Relaxed structures: YCuO3

In YCuO3, every Y atom was replaced by Sc, Gd, Er or Lu. Each began in the structure of YCuO3, and the atoms and the lattice relaxed within its symmetry.

YCuO3 (Pbcm), relaxed in r2SCAN (VASP):
{"group": "Pbcm", "cell": {"a": 3.749, "b": 12.217, "c": 5.284}, "sites": [["Cu", "4d", 0.4158, 0.1736, 0.25], ["O", "4c", 0.3419, 0.75, 0], ["O", "8e", 0.2451, 0.0812, 0.0108], ["Y", "4d", 0.244, 0.5823, 0.75]]}

YCuO3 (Pbcm), relaxed in PBEsol (VASP):
{"group": "Pbcm", "cell": {"a": 3.728, "b": 12.14, "c": 5.267}, "sites": [["Cu", "4d", 0.4167, 0.1736, 0.25], ["O", "4c", 0.3387, 0.75, 0], ["O", "8e", 0.2438, 0.0809, 0.01], ["Y", "4d", 0.245, 0.5819, 0.75]]}

ScCuO3 (Pbcm), unstable to distortion according to a learned potential, relaxed in PBEsol (VASP):
{"group": "Pbcm", "cell": {"a": 3.454, "b": 11.94, "c": 5.112}, "sites": [["Cu", "4d", 0.4234, 0.1738, 0.25], ["O", "4c", 0.3092, 0.75, 0], ["O", "8e", 0.2435, 0.0776, 0.0046], ["Sc", "4d", 0.247, 0.5745, 0.75]]}

LuCuO3 (Pbcm), relaxed in PBEsol (VASP):
{"group": "Pbcm", "cell": {"a": 3.66, "b": 12.035, "c": 5.229}, "sites": [["Cu", "4d", 0.4198, 0.1735, 0.25], ["Lu", "4d", 0.2448, 0.581, 0.75], ["O", "4c", 0.3289, 0.75, 0], ["O", "8e", 0.2434, 0.0798, 0.0082]]}

ScCuO3 (Pbcm), held on the lattice of YCuO3, relaxed in r2SCAN (VASP):
{"group": "Pbcm", "cell": {"a": 3.753, "b": 12.227, "c": 5.286}, "sites": [["Cu", "4d", 0.4095, 0.1722, 0.25], ["O", "4c", 0.3535, 0.75, 0], ["O", "8e", 0.2486, 0.0751, 0.006], ["Sc", "4d", 0.2548, 0.5691, 0.75]]}

ScCuO3 (Pbcm), held on the lattice of YCuO3, relaxed in PBEsol (VASP):
{"group": "Pbcm", "cell": {"a": 3.728, "b": 12.14, "c": 5.267}, "sites": [["Cu", "4d", 0.4099, 0.1721, 0.25], ["O", "4c", 0.3507, 0.75, 0], ["O", "8e", 0.2472, 0.0747, 0.005], ["Sc", "4d", 0.2546, 0.5686, 0.75]]}
